BaCuZnGe2 (I-4m2)

BaCuZnGe2 was modelled from SrCuZnSn2 (I-4m2) by replacing Sn by Ge, then replacing Sr by Ba.

The DFT code relaxed the cell in r2SCAN, with the DFT code's soft PAW datasets, plane waves to 500 eV, Gaussian smearing of 0.1 eV. A copy was also relaxed with the hybrid HSE06, PBEsol and the machine-learned potential PET-OMat-S.

Computing times, on virtual CPUs of a shared AMD EPYC server
Method | k-points | One run
r2SCAN | 9×9×9 | 66 s on 1 CPU
PBEsol | 9×9×9 | 44 s on 1 CPU
r2SCAN+SOC | 9×9×9 | 2.3 min on 1 CPU
HSE06 | 7×7×7 | 1.8 min on 4 CPUs
HSE12 | 7×7×7 | 82 s on 4 CPUs
PET-OMat-S | n/a | under 1 s on 1 CPU
One run is the wall time to compute the 5-atom cell from scratch, at fixed geometry with those k-points, plus any analysis of its bands, orbitals and charges, which differs between methods.

HSE06 tends to make a metal's bands too wide and its moments too large, so a GGA is often nearer to measurement. The density of states is a broadened average over interpolated bands, and can be 20% or more from the value at the Fermi level itself.

The crystal is tetragonal, I-4m2 (No. 119), with a = 4.418 Å, c = 10.613 Å. Its sites are Cu 2d (1/2, 0, 1/4); Zn 2c (0, 1/2, 1/4); Ba 2a (0, 0, 0); Ge 4e (0, 0, 0.3742).

At 0 K, PBEsol finds no imaginary vibration at the zone centre.

Property | r2SCAN | HSE06 | PBEsol | PET-OMat-S
Formation energy (eV/atom) | −0.394 | −0.387 | −0.394 | −0.355
Volume per atom (Å³) | 20.71 | 20.96 | 20.02 | 21.29
Bulk modulus (GPa) | 66 | 63 | 69 | 58
Density of states at E_F (states/eV per atom) | 0.30 | 0.24 | 0.31 | n/a
Shear modulus (GPa) | 43 | 46 | 41 | 24
Debye temperature from elasticity (K) | 305 | 316 | 299 | 232
Highest phonon at Γ (cm⁻¹) | n/a | 191 | 198 | 183

It has no band gap in r2SCAN, and the states at the Fermi level are mainly Ge p. It has none in HSE06 or HSE12 either.